Orthorhombic Ag3AlF8 from first principles

The starting structure is a calculated one from the Alexandria database (agm005996466).

How was it computed?
Structure relaxed by r2SCAN in the program VASP. Relaxed separately: PBEsol (VASP) and the machine-learned potential PET-MAD-S 1.6.

Computing times, on virtual CPUs of a shared Intel Xeon server
Method | k-points | One run
r2SCAN (VASP) | 6×6×5 | not given
r2SCAN (GPAW) | 6×6×5 | 4 min on 8 CPUs
PBEsol (VASP) | 6×6×5 | not given
r2SCAN-L (VASP) | 6×6×5 | not given
PET-MAD-S 1.6 | n/a | under 1 s on 1 CPU
One run is the wall time to compute the 12-atom cell from scratch, at fixed geometry with those k-points, plus any analysis of its bands, orbitals and charges, which differs between methods.

A machine-learned potential finds that this structure, once disturbed, distorts and gains at least 9 meV per atom. The density of states is a broadened average over interpolated bands, and can be 20% or more from the value at the Fermi level itself. The k-mesh alone can make changes of about 3% in the density of states, so its trend here is hardly resolved.

Where are the atoms?
data_Ag3AlF8
_symmetry_space_group_name_H-M 'C222'
_symmetry_Int_Tables_number 21
_cell_length_a 5.564
_cell_length_b 10.585
_cell_length_c 6.269
_cell_angle_alpha 90
_cell_angle_beta 90
_cell_angle_gamma 90
loop_
_atom_site_label
_atom_site_fract_x
_atom_site_fract_y
_atom_site_fract_z
F1 0 0.2298 0
F2 0 0.1775 0.5
F3 0.2252 0.007 0.7034
Al1 0 0 0.5
Ag1 0 0 0
Ag2 0.25 0.75 0.2496

What does the calculation predict?
Formation energy (eV/atom): r2SCAN gives −2.080, PBEsol gives −1.846, PET-MAD-S 1.6 gives −2.070
Volume per atom (Å³): r2SCAN gives 15.38, PBEsol gives 15.39, PET-MAD-S 1.6 gives 15.21
Density of states within 0.4 eV of E_F (states/eV per atom): r2SCAN gives 0.49, PBEsol gives 0.51

It has no band gap in r2SCAN, and the states at the Fermi level are mainly Ag d and F p.

What is known of its stability?
At 0 K, PET-MAD-S 1.6 finds a vibration that is very soft or unstable.